Computed properties of Sc5Pd (C2/m)

Sc5Pd was built from Sc5Rh (C2/m) by replacing Rh by Pd.

How was it computed?
The DFT code relaxed the cell in r2SCAN, with the DFT code's soft PAW datasets, plane waves to 500 eV, Gaussian smearing of 0.1 eV. A copy was also relaxed with the hybrid HSE06, PBEsol and the machine-learned potential PET-MAD-S 1.6.

Computing times, on virtual CPUs of a shared Intel Xeon server
Method | k-points | One run
r2SCAN | 13×13×6 | 3 min on 2 CPUs
PBEsol | 13×13×6 | 2.9 min on 1 CPU
HSE06 | 11×11×5 | 1.9 min on 8 CPUs
PET-MAD-S 1.6 | n/a | under 1 s on 1 CPU
One run is the wall time to compute the 6-atom cell from scratch, at fixed geometry with those k-points, plus any analysis of its bands, orbitals and charges, which differs between methods.

HSE06 tends to make a metal's bands too wide and its moments too large, so a GGA is often nearer to measurement. The density of states is a broadened average over interpolated bands, and can be 20% or more from the value at the Fermi level itself. A review of the runs doubts the density of states from PBEsol, as the average over energy may be far from the value at the Fermi level itself, and can even change the other way.

What does the calculation predict?
Property | r2SCAN | HSE06 | PBEsol | PET-MAD-S 1.6
Formation energy (eV/atom) | −0.286 | −0.323 | −0.273 | −0.282
Volume per atom (Å³) | 22.48 | 22.80 | 21.50 | 22.56
Bulk modulus (GPa) | n/a | n/a | 66 | 59
Density of states at E_F (states/eV per atom) | 1.24 | 0.94 | 1.28 | n/a
Shear modulus (GPa) | n/a | n/a | 36 | 35
Debye temperature from elasticity (K) | n/a | n/a | 348 | 342
Highest phonon at Γ (cm⁻¹) | 232 | n/a | 237 | 230

It has no band gap in r2SCAN, and the states at the Fermi level are mainly Sc d. It has none in HSE06 either.

What is known of its stability?
At 0 K, r2SCAN finds no imaginary vibration at the zone centre.

Where are the atoms?
Monoclinic, C2/m (No. 12), with a = 11.182 Å, b = 3.404 Å, c = 7.609 Å, β = 111.3°
Sc 2a (0, 0, 0), 4i (0.3312, 0, 0.201), 4i (0.3598, 0, 0.635)
Pd 2c (0, 0, 1/2)